Relaxed structures: PdAg2Sn4

In PdAg2Sn4, every Pd atom was replaced by Co, Ni or Cu. Each began in the structure of PdAg2Sn4, and the atoms and the lattice relaxed within its symmetry.

PdAg2Sn4 (C2/m), relaxed in PBEsol (our DFT code):
{"group": "C2/m", "cell": {"a": 12.904, "b": 4.322, "c": 5.674, "beta": 105.55}, "sites": [["Ag", "4i", 0.2149, 0, 0.3362], ["Pd", "2a", 0, 0, 0], ["Sn", "4i", 0.0549, 0.5, 0.3031], ["Sn", "4i", 0.1709, 0, 0.8187]]}

PdAg2Sn4 (C2/m), relaxed in optPBE-vdW (VASP):
{"group": "C2/m", "cell": {"a": 13.258, "b": 4.4, "c": 5.848, "beta": 105.45}, "sites": [["Ag", "4i", 0.2149, 0, 0.3358], ["Pd", "2a", 0, 0, 0], ["Sn", "4i", 0.0539, 0.5, 0.3022], ["Sn", "4i", 0.1706, 0, 0.8213]]}

PdAg2Sn4 (C2/m), relaxed in r2SCAN+rVV10 (our DFT code):
{"group": "C2/m", "cell": {"a": 12.964, "b": 4.326, "c": 5.691, "beta": 104.83}, "sites": [["Ag", "4i", 0.2127, 0, 0.3402], ["Pd", "2a", 0, 0, 0], ["Sn", "4i", 0.0522, 0.5, 0.3002], ["Sn", "4i", 0.1734, 0, 0.8259]]}

PdAg2Sn4 (C2/m), relaxed in HSE06 (our DFT code):
{"group": "C2/m", "cell": {"a": 13.03, "b": 4.328, "c": 5.74, "beta": 104.39}, "sites": [["Ag", "4i", 0.2129, 0, 0.3388], ["Pd", "2a", 0, 0, 0], ["Sn", "4i", 0.0509, 0.5, 0.2991], ["Sn", "4i", 0.1722, 0, 0.8252]]}

PdAg2Sn4 (C2/m), relaxed in optB88-vdW (SIESTA):
{"group": "C2/m", "cell": {"a": 13.244, "b": 4.419, "c": 5.884, "beta": 106.14}, "sites": [["Ag", "4i", 0.2149, 0, 0.3382], ["Pd", "2a", 0, 0, 0], ["Sn", "4i", 0.0541, 0.5, 0.3033], ["Sn", "4i", 0.1709, 0, 0.8222]]}

CoAg2Sn4 (C2/m), relaxed in PBEsol (our DFT code):
{"group": "C2/m", "cell": {"a": 12.69, "b": 4.128, "c": 5.621, "beta": 102.36}, "sites": [["Ag", "4i", 0.2051, 0, 0.3369], ["Co", "2a", 0, 0, 0], ["Sn", "4i", 0.0416, 0.5, 0.2784], ["Sn", "4i", 0.1671, 0, 0.8264]]}

CoAg2Sn4 (C2/m), relaxed in optPBE-vdW (VASP):
{"group": "C2/m", "cell": {"a": 13.039, "b": 4.201, "c": 5.773, "beta": 101.46}, "sites": [["Ag", "4i", 0.2033, 0, 0.3393], ["Co", "2a", 0, 0, 0], ["Sn", "4i", 0.039, 0.5, 0.2756], ["Sn", "4i", 0.1681, 0, 0.8315]]}

CoAg2Sn4 (C2/m), relaxed in r2SCAN+rVV10 (our DFT code):
{"group": "C2/m", "cell": {"a": 12.735, "b": 4.126, "c": 5.662, "beta": 101.37}, "sites": [["Ag", "4i", 0.2011, 0, 0.3422], ["Co", "2a", 0, 0, 0], ["Sn", "4i", 0.0363, 0.5, 0.2741], ["Sn", "4i", 0.1705, 0, 0.8347]]}

CoAg2Sn4 (C2/m), relaxed in optB88-vdW (SIESTA):
{"group": "C2/m", "cell": {"a": 13.027, "b": 4.218, "c": 5.797, "beta": 102.06}, "sites": [["Ag", "4i", 0.2045, 0, 0.341], ["Co", "2a", 0, 0, 0], ["Sn", "4i", 0.0399, 0.5, 0.2778], ["Sn", "4i", 0.1681, 0, 0.8318]]}

NiAg2Sn4 (C2/m), relaxed in PBEsol (our DFT code):
{"group": "C2/m", "cell": {"a": 12.656, "b": 4.196, "c": 5.645, "beta": 103.68}, "sites": [["Ag", "4i", 0.2079, 0, 0.3359], ["Ni", "2a", 0, 0, 0], ["Sn", "4i", 0.0459, 0.5, 0.284], ["Sn", "4i", 0.1677, 0, 0.8232]]}

NiAg2Sn4 (C2/m), relaxed in optPBE-vdW (VASP):
{"group": "C2/m", "cell": {"a": 13.01, "b": 4.258, "c": 5.83, "beta": 102.86}, "sites": [["Ag", "4i", 0.2063, 0, 0.3371], ["Ni", "2a", 0, 0, 0], ["Sn", "4i", 0.0429, 0.5, 0.2811], ["Sn", "4i", 0.1686, 0, 0.828]]}

NiAg2Sn4 (C2/m), relaxed in r2SCAN+rVV10 (our DFT code):
{"group": "C2/m", "cell": {"a": 12.713, "b": 4.178, "c": 5.692, "beta": 102.48}, "sites": [["Ag", "4i", 0.2033, 0, 0.3412], ["Ni", "2a", 0, 0, 0], ["Sn", "4i", 0.04, 0.5, 0.2791], ["Sn", "4i", 0.1712, 0, 0.8321]]}

NiAg2Sn4 (C2/m), relaxed in optB88-vdW (SIESTA):
{"group": "C2/m", "cell": {"a": 12.988, "b": 4.275, "c": 5.85, "beta": 103.66}, "sites": [["Ag", "4i", 0.2075, 0, 0.3392], ["Ni", "2a", 0, 0, 0], ["Sn", "4i", 0.0441, 0.5, 0.2838], ["Sn", "4i", 0.1685, 0, 0.8286]]}

CuAg2Sn4 (C2/m), relaxed in PBEsol (our DFT code):
{"group": "C2/m", "cell": {"a": 12.762, "b": 4.275, "c": 5.787, "beta": 108.13}, "sites": [["Ag", "4i", 0.212, 0, 0.3317], ["Cu", "2a", 0, 0, 0], ["Sn", "4i", 0.0524, 0.5, 0.3013], ["Sn", "4i", 0.1672, 0, 0.8151]]}

CuAg2Sn4 (C2/m), relaxed in optPBE-vdW (VASP):
{"group": "C2/m", "cell": {"a": 13.126, "b": 4.376, "c": 5.935, "beta": 107.56}, "sites": [["Ag", "4i", 0.2121, 0, 0.3321], ["Cu", "2a", 0, 0, 0], ["Sn", "4i", 0.0515, 0.5, 0.2999], ["Sn", "4i", 0.1677, 0, 0.8174]]}

CuAg2Sn4 (C2/m), relaxed in r2SCAN+rVV10 (our DFT code):
{"group": "C2/m", "cell": {"a": 12.809, "b": 4.277, "c": 5.799, "beta": 107.08}, "sites": [["Ag", "4i", 0.209, 0, 0.3357], ["Cu", "2a", 0, 0, 0], ["Sn", "4i", 0.049, 0.5, 0.298], ["Sn", "4i", 0.1699, 0, 0.8219]]}

CuAg2Sn4 (C2/m), relaxed in HSE06 (our DFT code):
{"group": "C2/m", "cell": {"a": 12.949, "b": 4.345, "c": 5.788, "beta": 107.19}, "sites": [["Ag", "4i", 0.2093, 0, 0.3336], ["Cu", "2a", 0, 0, 0], ["Sn", "4i", 0.051, 0.5, 0.299], ["Sn", "4i", 0.1686, 0, 0.8156]]}

CuAg2Sn4 (C2/m), relaxed in optB88-vdW (SIESTA):
{"group": "C2/m", "cell": {"a": 13.104, "b": 4.394, "c": 5.954, "beta": 108.03}, "sites": [["Ag", "4i", 0.212, 0, 0.3339], ["Cu", "2a", 0, 0, 0], ["Sn", "4i", 0.0516, 0.5, 0.3005], ["Sn", "4i", 0.1684, 0, 0.8178]]}

CoAg2Sn4 (C2/m), held on the lattice of PdAg2Sn4, relaxed in r2SCAN (our DFT code):
{"group": "C2/m", "cell": {"a": 13.048, "b": 4.345, "c": 5.721, "beta": 104.36}, "sites": [["Ag", "4i", 0.1982, 0, 0.3518], ["Co", "2a", 0, 0, 0], ["Sn", "4i", 0.0363, 0.5, 0.2732], ["Sn", "4i", 0.1695, 0, 0.8412]]}

CoAg2Sn4 (C2/m), held on the lattice of PdAg2Sn4, relaxed in PBEsol (our DFT code):
{"group": "C2/m", "cell": {"a": 12.903, "b": 4.322, "c": 5.674, "beta": 105.55}, "sites": [["Ag", "4i", 0.2076, 0, 0.3386], ["Co", "2a", 0, 0, 0], ["Sn", "4i", 0.0444, 0.5, 0.2798], ["Sn", "4i", 0.1645, 0, 0.8249]]}

CoAg2Sn4 (C2/m), held on the lattice of PdAg2Sn4, relaxed in optPBE-vdW (VASP):
{"group": "C2/m", "cell": {"a": 13.257, "b": 4.4, "c": 5.849, "beta": 105.45}, "sites": [["Ag", "4i", 0.2045, 0, 0.3422], ["Co", "2a", 0, 0, 0], ["Sn", "4i", 0.041, 0.5, 0.2772], ["Sn", "4i", 0.1657, 0, 0.832]]}

CoAg2Sn4 (C2/m), held on the lattice of PdAg2Sn4, relaxed in r2SCAN+rVV10 (our DFT code):
{"group": "C2/m", "cell": {"a": 12.966, "b": 4.326, "c": 5.691, "beta": 104.84}, "sites": [["Ag", "4i", 0.2012, 0, 0.3477], ["Co", "2a", 0, 0, 0], ["Sn", "4i", 0.0384, 0.5, 0.2755], ["Sn", "4i", 0.1684, 0, 0.8362]]}

CoAg2Sn4 (C2/m), held on the lattice of PdAg2Sn4, relaxed in optB88-vdW (SIESTA):
{"group": "C2/m", "cell": {"a": 13.238, "b": 4.418, "c": 5.886, "beta": 106.12}, "sites": [["Ag", "4i", 0.2076, 0, 0.3425], ["Co", "2a", 0, 0, 0], ["Sn", "4i", 0.0432, 0.5, 0.2797], ["Sn", "4i", 0.1652, 0, 0.8311]]}
